Relaxed structures: Cd2Hg2ZnSe3S2

Biaxial strain was applied to Cd2Hg2ZnSe3S2 in the (100) plane. Positive strain is tensile. Indices refer to the conventional cell of the ordered crystal (Cm). The atoms and the rest of the lattice relaxed, so that the only stress is the imposed one.

Cd2Hg2ZnSe3S2 (Cm), -1% biaxial strain in the (100) plane, relaxed in HSE06 (VASP):
{"group": "Cm", "cell": {"a": 14.034, "b": 4.154, "c": 10.251, "beta": 118.63}, "sites": [["Cd", "2a", 0.1009, 0.5, 0.4087], ["Cd", "2a", 0.4957, 0.5, 0.0074], ["Hg", "2a", 0.3026, 0.5, 0.1891], ["Hg", "2a", 0.4134, 0, 0.6095], ["S", "2a", 0.0043, 0, 0.2602], ["S", "2a", 0.1115, 0.5, 0.6648], ["Se", "2a", 0.1914, 0, 0.027], ["Se", "2a", 0.3019, 0.5, 0.447], ["Se", "2a", 0.3857, 0, 0.8486], ["Zn", "2a", 0.1926, 0, 0.7877]]}

Cd2Hg2ZnSe3S2 (Cm), -1% biaxial strain in the (100) plane, relaxed in PBEsol (GPAW):
{"group": "Cm", "cell": {"a": 13.909, "b": 4.11, "c": 10.151, "beta": 118.59}, "sites": [["Cd", "2a", 0.1012, 0.5, 0.4089], ["Cd", "2a", 0.4956, 0.5, 0.0087], ["Hg", "2a", 0.3026, 0.5, 0.1879], ["Hg", "2a", 0.4146, 0, 0.6114], ["S", "2a", 0.0052, 0, 0.2614], ["S", "2a", 0.1128, 0.5, 0.6648], ["Se", "2a", 0.1894, 0, 0.024], ["Se", "2a", 0.3013, 0.5, 0.4466], ["Se", "2a", 0.3852, 0, 0.8503], ["Zn", "2a", 0.192, 0, 0.7861]]}

Cd2Hg2ZnSe3S2 (Cm), -1% biaxial strain in the (100) plane, relaxed in r2SCAN (VASP):
{"group": "Cm", "cell": {"a": 14.031, "b": 4.143, "c": 10.241, "beta": 118.61}, "sites": [["Cd", "2a", 0.005, 0, 0.9923], ["Cd", "2a", 0.3984, 0, 0.5903], ["Hg", "2a", 0.085, 0.5, 0.3891], ["Hg", "2a", 0.1977, 0, 0.8123], ["S", "2a", 0.3869, 0, 0.3337], ["S", "2a", 0.4953, 0.5, 0.7389], ["Se", "2a", 0.1157, 0.5, 0.1514], ["Se", "2a", 0.1981, 0, 0.5534], ["Se", "2a", 0.3104, 0.5, 0.9758], ["Zn", "2a", 0.3076, 0.5, 0.2127]]}

Cd2Hg2ZnSe3S2 (Cm), +1% biaxial strain in the (100) plane, relaxed in HSE06 (VASP):
{"group": "Cm", "cell": {"a": 13.999, "b": 4.238, "c": 10.459, "beta": 120.42}, "sites": [["Cd", "2a", 0.0998, 0.5, 0.4105], ["Cd", "2a", 0.4954, 0.5, 0.009], ["Hg", "2a", 0.3012, 0.5, 0.1889], ["Hg", "2a", 0.4107, 0, 0.6089], ["S", "2a", 0.006, 0, 0.2603], ["S", "2a", 0.112, 0.5, 0.6646], ["Se", "2a", 0.1924, 0, 0.0259], ["Se", "2a", 0.3023, 0.5, 0.4455], ["Se", "2a", 0.3877, 0, 0.8484], ["Zn", "2a", 0.1925, 0, 0.7881]]}

Cd2Hg2ZnSe3S2 (Cm), +1% biaxial strain in the (100) plane, relaxed in PBEsol (GPAW):
{"group": "Cm", "cell": {"a": 13.864, "b": 4.193, "c": 10.357, "beta": 120.46}, "sites": [["Cd", "2a", 0.1001, 0.5, 0.4109], ["Cd", "2a", 0.4955, 0.5, 0.0106], ["Hg", "2a", 0.301, 0.5, 0.1876], ["Hg", "2a", 0.4118, 0, 0.6109], ["S", "2a", 0.007, 0, 0.2615], ["S", "2a", 0.1134, 0.5, 0.6647], ["Se", "2a", 0.1902, 0, 0.0224], ["Se", "2a", 0.3017, 0.5, 0.4448], ["Se", "2a", 0.3875, 0, 0.8502], ["Zn", "2a", 0.1919, 0, 0.7864]]}

Cd2Hg2ZnSe3S2 (Cm), +1% biaxial strain in the (100) plane, relaxed in r2SCAN (VASP):
{"group": "Cm", "cell": {"a": 13.987, "b": 4.226, "c": 10.448, "beta": 120.49}, "sites": [["Cd", "2a", 0.1005, 0.5, 0.4117], ["Cd", "2a", 0.4951, 0.5, 0.0097], ["Hg", "2a", 0.3008, 0.5, 0.1874], ["Hg", "2a", 0.4119, 0, 0.6105], ["S", "2a", 0.0067, 0, 0.2613], ["S", "2a", 0.1137, 0.5, 0.6661], ["Se", "2a", 0.1906, 0, 0.0225], ["Se", "2a", 0.3022, 0.5, 0.4447], ["Se", "2a", 0.3866, 0, 0.8488], ["Zn", "2a", 0.1921, 0, 0.7873]]}

Cd2Hg2ZnSe3S2 (Cm), +2% biaxial strain in the (100) plane, relaxed in HSE06 (VASP):
{"group": "Cm", "cell": {"a": 13.987, "b": 4.279, "c": 10.562, "beta": 121.3}, "sites": [["Cd", "2a", 0.0994, 0.5, 0.4112], ["Cd", "2a", 0.4951, 0.5, 0.0097], ["Hg", "2a", 0.3005, 0.5, 0.1886], ["Hg", "2a", 0.4095, 0, 0.6085], ["S", "2a", 0.0068, 0, 0.2604], ["S", "2a", 0.1123, 0.5, 0.6646], ["Se", "2a", 0.1928, 0, 0.0255], ["Se", "2a", 0.3024, 0.5, 0.4449], ["Se", "2a", 0.3886, 0, 0.8484], ["Zn", "2a", 0.1925, 0, 0.7883]]}

Cd2Hg2ZnSe3S2 (Cm), +2% biaxial strain in the (100) plane, relaxed in PBEsol (GPAW):
{"group": "Cm", "cell": {"a": 13.85, "b": 4.234, "c": 10.46, "beta": 121.4}, "sites": [["Cd", "2a", 0.0996, 0.5, 0.4117], ["Cd", "2a", 0.4954, 0.5, 0.0115], ["Hg", "2a", 0.3002, 0.5, 0.1874], ["Hg", "2a", 0.4104, 0, 0.6106], ["S", "2a", 0.0079, 0, 0.2616], ["S", "2a", 0.1136, 0.5, 0.6646], ["Se", "2a", 0.1906, 0, 0.0218], ["Se", "2a", 0.3018, 0.5, 0.444], ["Se", "2a", 0.3886, 0, 0.8502], ["Zn", "2a", 0.1918, 0, 0.7866]]}

Cd2Hg2ZnSe3S2 (Cm), +2% biaxial strain in the (100) plane, relaxed in r2SCAN (VASP):
{"group": "Cm", "cell": {"a": 13.972, "b": 4.268, "c": 10.552, "beta": 121.41}, "sites": [["Cd", "2a", 0.0999, 0.5, 0.4125], ["Cd", "2a", 0.495, 0.5, 0.0107], ["Hg", "2a", 0.3, 0.5, 0.1871], ["Hg", "2a", 0.4104, 0, 0.6102], ["S", "2a", 0.0076, 0, 0.2614], ["S", "2a", 0.1139, 0.5, 0.666], ["Se", "2a", 0.191, 0, 0.0218], ["Se", "2a", 0.3023, 0.5, 0.444], ["Se", "2a", 0.3877, 0, 0.8489], ["Zn", "2a", 0.1921, 0, 0.7874]]}

Cd2Hg2ZnSe3S2 (Cm), +2% biaxial strain in the (100) plane, other dimensions held, relaxed in HSE06 (VASP):
{"group": "Cm", "cell": {"a": 14.084, "b": 4.279, "c": 10.562, "beta": 120.02}, "sites": [["Cd", "2a", 0.0993, 0.5, 0.4097], ["Cd", "2a", 0.4949, 0.5, 0.0082], ["Hg", "2a", 0.3012, 0.5, 0.1893], ["Hg", "2a", 0.4101, 0, 0.6079], ["S", "2a", 0.0058, 0, 0.2597], ["S", "2a", 0.1119, 0.5, 0.6644], ["Se", "2a", 0.1932, 0, 0.0272], ["Se", "2a", 0.3025, 0.5, 0.4461], ["Se", "2a", 0.3881, 0, 0.8485], ["Zn", "2a", 0.193, 0, 0.7891]]}

Cd2Hg2ZnSe3S2 (Cm), +2% biaxial strain in the (100) plane, other dimensions held, relaxed in PBEsol (GPAW):
{"group": "Cm", "cell": {"a": 13.952, "b": 4.234, "c": 10.459, "beta": 120.01}, "sites": [["Cd", "2a", 0.0995, 0.5, 0.4101], ["Cd", "2a", 0.495, 0.5, 0.0098], ["Hg", "2a", 0.3009, 0.5, 0.1881], ["Hg", "2a", 0.4111, 0, 0.6098], ["S", "2a", 0.0068, 0, 0.2609], ["S", "2a", 0.1132, 0.5, 0.6645], ["Se", "2a", 0.1911, 0, 0.0238], ["Se", "2a", 0.3019, 0.5, 0.4454], ["Se", "2a", 0.388, 0, 0.8503], ["Zn", "2a", 0.1924, 0, 0.7874]]}

Cd2Hg2ZnSe3S2 (Cm), +2% biaxial strain in the (100) plane, other dimensions held, relaxed in r2SCAN (VASP):
{"group": "Cm", "cell": {"a": 14.076, "b": 4.268, "c": 10.551, "beta": 120.04}, "sites": [["Cd", "2a", 0.0998, 0.5, 0.4108], ["Cd", "2a", 0.4946, 0.5, 0.0089], ["Hg", "2a", 0.3006, 0.5, 0.1879], ["Hg", "2a", 0.4114, 0, 0.6093], ["S", "2a", 0.0065, 0, 0.2606], ["S", "2a", 0.1136, 0.5, 0.6659], ["Se", "2a", 0.1913, 0, 0.0237], ["Se", "2a", 0.3023, 0.5, 0.4454], ["Se", "2a", 0.3871, 0, 0.8489], ["Zn", "2a", 0.1929, 0, 0.7884]]}
